Relaxed structures: InGa2AsSb2

Films of InGa2AsSb2 with (010) faces were cut to different thicknesses. Each has the bulk's composition, and bare surfaces. Indices refer to the conventional cell of the ordered crystal (Cm). The in-plane lattice was held at the bulk's, and all atoms relaxed.

The (010) surface of InGa2AsSb2 (Cm), 4.3 Å film, relaxed in r2SCAN (VASP):
12
Lattice="13.0072 -0.0056 0 -0.0258 6.121 0 0 0 15.155" pbc="T T F"
Sb 12.918 1.688 6.113
Sb 8.62 1.904 6.123
As 4.448 1.682 6.425
Ga 10.829 2.912 7.18
In 2.228 2.774 7.317
Ga 6.424 2.793 7.319
In 8.718 5.832 7.838
Ga 12.915 5.85 7.836
Ga 4.313 5.976 7.975
As 10.939 4.74 8.73
Sb 6.401 4.751 9.042
Sb 2.104 4.968 9.032

The (010) surface of InGa2AsSb2 (Cm), 4.3 Å film, relaxed in PBEsol (GPAW):
12
Lattice="12.9549 -0.0002 0 -0.0231 6.0933 0 0 0 15.155" pbc="T T F"
Sb 12.858 1.7 6.119
Sb 8.596 1.893 6.151
As 4.427 1.692 6.361
Ga 10.787 2.896 7.233
In 2.223 2.75 7.306
Ga 6.399 2.778 7.331
In 8.689 5.797 7.849
Ga 12.865 5.825 7.823
Ga 4.297 5.942 7.922
As 10.893 4.739 8.794
Sb 6.369 4.747 9.036
Sb 2.107 4.94 9.004

The (010) surface of InGa2AsSb2 (Cm), 6.5 Å film, relaxed in r2SCAN (VASP):
18
Lattice="13.0072 -0.0056 0 -0.0258 6.121 0 0 0 17.3099" pbc="T T F"
Sb 8.672 1.648 6.126
Sb 12.844 1.418 6.233
As 4.469 1.428 6.38
In 2.251 2.761 6.848
Ga 6.418 2.769 6.914
Ga 10.807 2.947 6.963
In 8.771 0.244 8.655
Ga 12.893 0.211 8.655
Ga 4.369 0.403 8.655
As 10.9 4.745 8.655
Sb 6.384 4.765 8.655
Sb 2.163 4.946 8.655
Ga 10.807 2.947 10.347
Ga 6.418 2.769 10.396
In 2.251 2.761 10.462
As 4.469 1.428 10.93
Sb 12.844 1.418 11.077
Sb 8.672 1.648 11.184

The (010) surface of InGa2AsSb2 (Cm), 6.5 Å film, relaxed in PBEsol (GPAW):
18
Lattice="12.9549 -0.0002 0 -0.0231 6.0933 0 0 0 17.3099" pbc="T T F"
Sb 8.636 1.628 6.136
Sb 12.803 1.41 6.239
As 4.443 1.418 6.363
In 2.241 2.742 6.878
Ga 6.399 2.762 6.939
Ga 10.765 2.918 6.98
Ga 12.847 0.235 8.655
In 8.737 0.269 8.655
Ga 4.344 0.426 8.655
As 10.85 4.744 8.655
Sb 6.363 4.77 8.655
Sb 2.157 4.927 8.655
Ga 10.765 2.918 10.33
In 2.241 2.742 10.432
Ga 6.399 2.762 10.371
As 4.443 1.418 10.947
Sb 12.803 1.41 11.071
Sb 8.636 1.628 11.174

The (010) surface of InGa2AsSb2 (Cm), 8.6 Å film, relaxed in r2SCAN (VASP):
24
Lattice="13.0072 -0.0056 0 -0.0258 6.121 0 0 0 19.4649" pbc="T T F"
Sb 8.661 1.688 6.094
Sb 12.841 1.431 6.172
As 4.477 1.392 6.404
In 2.253 2.681 6.95
Ga 6.408 2.709 7.036
Ga 10.812 2.878 7.073
In 8.766 0.115 8.476
Ga 12.897 0.089 8.484
Ga 4.369 0.284 8.608
As 10.91 4.686 8.723
Sb 2.163 4.873 8.677
Sb 6.379 4.681 8.763
As 4.419 1.628 10.742
Sb 12.895 1.618 10.702
Sb 8.679 1.81 10.788
Ga 10.859 3.342 10.857
In 2.249 3.179 10.989
Ga 6.381 3.152 10.981
Ga 12.899 5.767 12.429
Ga 4.295 5.941 12.392
In 8.744 5.738 12.515
As 10.967 4.449 13.06
Sb 6.324 4.494 13.293
Sb 2.145 4.751 13.371

The (010) surface of InGa2AsSb2 (Cm), 8.6 Å film, relaxed in PBEsol (GPAW):
24
Lattice="12.9549 -0.0002 0 -0.0231 6.0933 0 0 0 19.4649" pbc="T T F"
Sb 8.63 1.661 6.106
Sb 12.802 1.434 6.182
As 4.447 1.392 6.37
In 2.245 2.668 6.988
Ga 6.391 2.698 7.047
Ga 10.767 2.842 7.103
In 8.726 0.122 8.485
Ga 12.848 0.103 8.486
Ga 4.352 0.295 8.587
As 10.858 4.676 8.742
Sb 2.158 4.857 8.69
Sb 6.357 4.67 8.768
As 4.393 1.629 10.723
Sb 12.846 1.624 10.697
Sb 8.647 1.81 10.775
Ga 10.818 3.342 10.878
In 2.237 3.169 10.98
Ga 6.359 3.15 10.979
Ga 12.857 5.745 12.418
Ga 4.278 5.888 12.362
In 8.71 5.714 12.477
As 10.912 4.439 13.095
Sb 6.313 4.481 13.283
Sb 2.141 4.708 13.359
